Relaxed structures: GaAs

In GaAs, every As atom was replaced by N, P or Sb. Each began in the structure of GaAs, and the atoms and the lattice relaxed within its symmetry.

GaP (P63mc), held on the lattice of GaAs, relaxed in PBE:
{"group": "P6_3mc", "cell": {"a": 4.05, "c": 6.674}, "sites": [["Ga", "2b", "1/3", "2/3", 0.9996], ["P", "2b", "1/3", "2/3", 0.3744]]}
